Relaxed structures: AuInTe2

In AuInTe2, a fraction x of the Au atoms was replaced by Ag. Every composition used one cell of 8 atoms with 2 of these sites, and the atoms and the lattice relaxed.

AuInTe2 (I-42m), relaxed in PBEsol (our DFT code):
{"group": "I-42m", "cell": {"a": 6.19, "c": 13.771}, "sites": [["Au", "4e", 0, 0, 0.1022], ["In", "4d", 0, 0.5, 0.25], ["Te", "8i", 0.207, 0.207, 0.3787]]}

AuInTe2 (I-42m), relaxed in mBEEF (VASP):
{"group": "I-42m", "cell": {"a": 6.344, "c": 14.375}, "sites": [["Au", "4e", 0, 0, 0.1013], ["In", "4d", 0, 0.5, 0.25], ["Te", "8i", 0.2194, 0.2194, 0.3713]]}

AgAuIn2Te4 (Fmm2), relaxed in PBEsol (our DFT code):
{"group": "Fmm2", "cell": {"a": 8.744, "b": 8.849, "c": 13.713}, "sites": [["Ag", "4a", 0, 0, 0.0957], ["Au", "4a", 0, 0, 0.8935], ["In", "8b", 0.25, 0.25, 0.2514], ["Te", "8c", 0, 0.2075, 0.6238], ["Te", "8d", 0.2063, 0, 0.3802]]}

AgAuIn2Te4 (Fmm2), relaxed in mBEEF (VASP):
{"group": "Fmm2", "cell": {"a": 8.946, "b": 9.049, "c": 14.536}, "sites": [["Ag", "4a", 0, 0, 0.091], ["Au", "4a", 0, 0, 0.8933], ["In", "8b", 0.25, 0.25, 0.2518], ["Te", "8c", 0, 0.2189, 0.6339], ["Te", "8d", 0.2179, 0, 0.3722]]}

AgInTe2 (I-42m), relaxed in PBEsol (our DFT code):
{"group": "I-42m", "cell": {"a": 6.254, "c": 13.464}, "sites": [["Ag", "4e", 0, 0, 0.1027], ["In", "4d", 0, 0.5, 0.25], ["Te", "8i", 0.2063, 0.2063, 0.3795]]}
